Magnetic moments of Sc3Mn2Sb3 (P63/mcm)

The starting structure is that of Sc5Pb3 (P63/mcm), with the Sc on one of its sites replaced by Mn, and Pb replaced by Sb.

Method
VASP relaxed the atoms and the lattice in PBE, with PBE PAW potentials (Sc_sv, Mn_pv, Sb), a 520 eV cutoff, Gaussian smearing of 0.1 eV and 4×4×5 k-points along the computed cell's own vectors. The spins are collinear and spin–orbit coupling is left out, so no moment has an orbital part. An atom's moment is the part within a sphere round it, so the atoms' moments needn't add up to the cell's. In a test, such moments on V to Ni lay typically 0.2 to 0.4 μB from measured ordered moments. In a test, a search of spin orders like the one below ended with antiparallel spins for three in four known antiferromagnets, and with parallel ones for seven in eight ferromagnets.

Computing times, on virtual CPUs of a shared server
Method | k-points | Work | Runs | Total CPU time
PBE (VASP) | 4×4×5 | 1 cell of 16 atoms, relaxed | 7 | 95 min
A total includes any relaxation, mostly from another method's geometry, and further runs for band edges, spin states, other properties or references, whose cells and meshes can differ.

The PBE formation energy is against the pure elements, each relaxed by the same method, and has no fitted corrections. In a test on known compounds, such values lay typically 0.05 eV per atom from measured enthalpies, and over 0.18 in one case of ten. It doesn't show whether the crystal is stable against other compounds.

Structure
The crystal is hexagonal (P63/mcm). Its 16-atom cell in fractional coordinates:
a, b, c = 8.238, 8.238, 5.64 Å; α, β, γ = 90°, 90°, 120°
Sc 0.2474 0 0.25
Sc 0.2474 0.2474 0.75
Sc 0 0.7526 0.75
Sc 0 0.2474 0.25
Sc 0.7526 0.7526 0.25
Sc 0.7526 0 0.75
Mn 0.3333 0.6667 0
Mn 0.6667 0.3333 0.5
Mn 0.6667 0.3333 0
Mn 0.3333 0.6667 0.5
Sb 0.6066 0 0.25
Sb 0.6066 0.6066 0.75
Sb 0 0.3934 0.75
Sb 0 0.6066 0.25
Sb 0.3934 0.3934 0.25
Sb 0.3934 0 0.75

Spin moments in μB, in the same order of atoms:
PBE: 0.00 0.00 0.00 0.00 0.00 0.00 3.30 −3.30 −3.30 3.30 0.00 0.00 0.00 0.00 0.00 0.00

Results
Net spin moment of the 16-atom cell: PBE gives 0.00 μB
Formation energy: PBE gives −0.461 eV/atom
Volume: PBE gives 20.72 Å³ per atom

In PBE the state given has antiparallel spins that cancel, and no gap or one of under 0.1 eV. Its spins started with sizes of 4 μB on Mn. The crystal was first relaxed from a start with parallel spins, and two other patterns of signs were then tried at that geometry. The lower lay 7 meV per atom of Mn below the first state, so it was relaxed in its turn and is the one given. The first had parallel spins, with a net moment of 12.81 μB for this cell. So small a difference leaves the true order open. The relaxation kept the symmetry of the atoms and their starting spins. Any distortions of under 0.02 Å were then averaged out.